Relaxed structures: Fe5NiGa2

Biaxial strain was applied to Fe5NiGa2 in the (100) plane. Positive strain is tensile. Indices refer to the conventional cell of the ordered crystal (I4/mmm). On the cubic axes of the simpler crystal in which Ni and Fe aren't told apart, (100) is of the type {110}. The atoms and the rest of the lattice relaxed, so that the only stress is the imposed one.

Fe5NiGa2 (I4/mmm), spin-polarized, relaxed in r2SCAN+rVV10:
{"group": "I4/mmm", "cell": {"a": 5.025, "c": 7.506}, "sites": [["Fe", "2a", 0, 0, 0], ["Fe", "8f", 0.25, 0.25, 0.25], ["Ga", "4c", 0, 0.5, 0], ["Ni", "2b", 0, 0, 0.5]]}

Fe5NiGa2 (I4/mmm), spin-polarized, relaxed in HSE06:
{"group": "I4/mmm", "cell": {"a": 5.168, "c": 7.736}, "sites": [["Fe", "2a", 0, 0, 0], ["Fe", "8f", 0.25, 0.25, 0.25], ["Ga", "4c", 0, 0.5, 0], ["Ni", "2b", 0, 0, 0.5]]}

Fe5NiGa2 (I4/mmm), -1% biaxial strain in the (100) plane, spin-polarized, relaxed in r2SCAN:
{"group": "Immm", "cell": {"a": 4.99, "b": 5.067, "c": 7.465}, "sites": [["Fe", "2b", 0, 0.5, 0.5], ["Fe", "8k", 0.25, 0.25, 0.25], ["Ga", "2a", 0, 0, 0], ["Ga", "2c", 0, 0, 0.5], ["Ni", "2d", 0, 0.5, 0]]}

Fe5NiGa2 (I4/mmm), -1% biaxial strain in the (100) plane, spin-polarized, relaxed in PBEsol:
{"group": "Immm", "cell": {"a": 4.935, "b": 5.014, "c": 7.363}, "sites": [["Fe", "2b", 0, 0.5, 0.5], ["Fe", "8k", 0.25, 0.25, 0.25], ["Ga", "2a", 0, 0, 0], ["Ga", "2c", 0, 0, 0.5], ["Ni", "2d", 0, 0.5, 0]]}

Fe5NiGa2 (I4/mmm), -1% biaxial strain in the (100) plane, spin-polarized, relaxed in r2SCAN+rVV10:
{"group": "Immm", "cell": {"a": 4.974, "b": 5.052, "c": 7.431}, "sites": [["Fe", "2b", 0, 0.5, 0.5], ["Fe", "8k", 0.25, 0.25, 0.25], ["Ga", "2a", 0, 0, 0], ["Ga", "2c", 0, 0, 0.5], ["Ni", "2d", 0, 0.5, 0]]}

Fe5NiGa2 (I4/mmm), -2% biaxial strain in the (100) plane, spin-polarized, relaxed in r2SCAN:
{"group": "Immm", "cell": {"a": 4.94, "b": 5.099, "c": 7.39}, "sites": [["Fe", "2b", 0, 0.5, 0.5], ["Fe", "8k", 0.25, 0.25, 0.25], ["Ga", "2a", 0, 0, 0], ["Ga", "2c", 0, 0, 0.5], ["Ni", "2d", 0, 0.5, 0]]}

Fe5NiGa2 (I4/mmm), -2% biaxial strain in the (100) plane, spin-polarized, relaxed in PBEsol:
{"group": "Immm", "cell": {"a": 4.885, "b": 5.047, "c": 7.288}, "sites": [["Fe", "2b", 0, 0.5, 0.5], ["Fe", "8k", 0.25, 0.25, 0.25], ["Ga", "2a", 0, 0, 0], ["Ga", "2c", 0, 0, 0.5], ["Ni", "2d", 0, 0.5, 0]]}

Fe5NiGa2 (I4/mmm), -2% biaxial strain in the (100) plane, spin-polarized, relaxed in r2SCAN+rVV10:
{"group": "Immm", "cell": {"a": 4.924, "b": 5.084, "c": 7.355}, "sites": [["Fe", "2b", 0, 0.5, 0.5], ["Fe", "8k", 0.25, 0.25, 0.25], ["Ga", "2a", 0, 0, 0], ["Ga", "2c", 0, 0, 0.5], ["Ni", "2d", 0, 0.5, 0]]}

Fe5NiGa2 (I4/mmm), -3% biaxial strain in the (100) plane, spin-polarized, relaxed in r2SCAN:
{"group": "Immm", "cell": {"a": 4.889, "b": 5.138, "c": 7.315}, "sites": [["Fe", "2b", 0, 0.5, 0.5], ["Fe", "8k", 0.25, 0.25, 0.25], ["Ga", "2a", 0, 0, 0], ["Ga", "2c", 0, 0, 0.5], ["Ni", "2d", 0, 0.5, 0]]}

Fe5NiGa2 (I4/mmm), -3% biaxial strain in the (100) plane, spin-polarized, relaxed in PBEsol:
{"group": "Immm", "cell": {"a": 4.835, "b": 5.084, "c": 7.214}, "sites": [["Fe", "2b", 0, 0.5, 0.5], ["Fe", "8k", 0.25, 0.25, 0.25], ["Ga", "2a", 0, 0, 0], ["Ga", "2c", 0, 0, 0.5], ["Ni", "2d", 0, 0.5, 0]]}

Fe5NiGa2 (I4/mmm), -3% biaxial strain in the (100) plane, spin-polarized, relaxed in r2SCAN+rVV10:
{"group": "Immm", "cell": {"a": 4.874, "b": 5.122, "c": 7.28}, "sites": [["Fe", "2b", 0, 0.5, 0.5], ["Fe", "8k", 0.25, 0.25, 0.25], ["Ga", "2a", 0, 0, 0], ["Ga", "2c", 0, 0, 0.5], ["Ni", "2d", 0, 0.5, 0]]}

Fe5NiGa2 (I4/mmm), -3% biaxial strain in the (100) plane, spin-polarized, relaxed in HSE06:
{"group": "Immm", "cell": {"a": 5.012, "b": 5.181, "c": 7.504}, "sites": [["Fe", "2b", 0, 0.5, 0.5], ["Fe", "8k", 0.25, 0.25, 0.25], ["Ga", "2a", 0, 0, 0], ["Ga", "2c", 0, 0, 0.5], ["Ni", "2d", 0, 0.5, 0]]}

Fe5NiGa2 (I4/mmm), -3% biaxial strain in the (100) plane, other dimensions held, spin-polarized, relaxed in r2SCAN:
{"group": "Immm", "cell": {"a": 4.889, "b": 5.04, "c": 7.315}, "sites": [["Fe", "2b", 0, 0.5, 0.5], ["Fe", "8k", 0.25, 0.25, 0.25], ["Ga", "2a", 0, 0, 0], ["Ga", "2c", 0, 0, 0.5], ["Ni", "2d", 0, 0.5, 0]]}

Fe5NiGa2 (I4/mmm), -3% biaxial strain in the (100) plane, other dimensions held, spin-polarized, relaxed in PBEsol:
{"group": "Immm", "cell": {"a": 4.835, "b": 4.984, "c": 7.214}, "sites": [["Fe", "2b", 0, 0.5, 0.5], ["Fe", "8k", 0.25, 0.25, 0.25], ["Ga", "2a", 0, 0, 0], ["Ga", "2c", 0, 0, 0.5], ["Ni", "2d", 0, 0.5, 0]]}

Fe5NiGa2 (I4/mmm), -3% biaxial strain in the (100) plane, other dimensions held, spin-polarized, relaxed in r2SCAN+rVV10:
{"group": "Immm", "cell": {"a": 4.874, "b": 5.024, "c": 7.28}, "sites": [["Fe", "2b", 0, 0.5, 0.5], ["Fe", "8k", 0.25, 0.25, 0.25], ["Ga", "2a", 0, 0, 0], ["Ga", "2c", 0, 0, 0.5], ["Ni", "2d", 0, 0.5, 0]]}
